Computed properties of TiPBr (P3m1)

The starting structure is that of TiS2 (C2/m), with S replaced by equal parts of P and Br in one ordered arrangement.

VASP relaxed the cell in PBE+D3(BJ), with PBE PAW potentials (P, Ti_sv, Br), a 450 eV cutoff, Gaussian smearing of 0.02 eV. That geometry also served for G0W0@PBE (VASP). A copy was also relaxed with the machine-learned potential MACE-MPA-0+D3(BJ).

Computing times, on virtual CPUs of a shared server
Method | k-points | One run
PBE+D3(BJ) (VASP) | 9×9×5 | not given
r2SCAN (Quantum ESPRESSO) | 9×9×5 | 3 min on 1 CPU
HSE06 (Quantum ESPRESSO) | 5×5×3 | 2.9 min on 2 CPUs
G0W0@PBE (VASP) | 4×4×2 | not given
MACE-MPA-0+D3(BJ) | n/a | under 1 s on 1 CPU
One run is the wall time to compute the 3-atom cell from scratch, at fixed geometry with those k-points, plus any analysis of its bands, orbitals and charges, which differs between methods.

The G0W0@PBE k-mesh misses a band edge, which was reached by a step of 0.13 eV along the PBE+D3(BJ) bands. The formation energy's elemental references include the Br2 molecule and orthorhombic P.

The crystal is trigonal (P3m1). Its primitive cell in extended XYZ format, in Å:
3
Lattice="-1.7453 3.023 0 1.7453 3.023 0 0 0 -5.8931" pbc="T T T"
P 0 2.015 -1.437
Ti 0 0 -0.167
Br 0 4.031 -4.289

Property | Method and value
Band gap (eV) | PBE+D3(BJ) gives 1.10, G0W0@PBE gives 1.60
Formation energy (eV/atom) | PBE+D3(BJ) gives −0.883, MACE-MPA-0+D3(BJ) gives −0.899
Volume per atom (Å³) | PBE+D3(BJ) gives 20.73, MACE-MPA-0+D3(BJ) gives 22.72
Bulk modulus (GPa) | PBE+D3(BJ) gives 36, MACE-MPA-0+D3(BJ) gives 35

In PBE+D3(BJ) the gap is indirect; the valence edge is mainly Ti d, Br p and P p; the conduction edge is mainly Ti d.

At 0 K, PBE+D3(BJ) finds no imaginary vibration at the zone centre.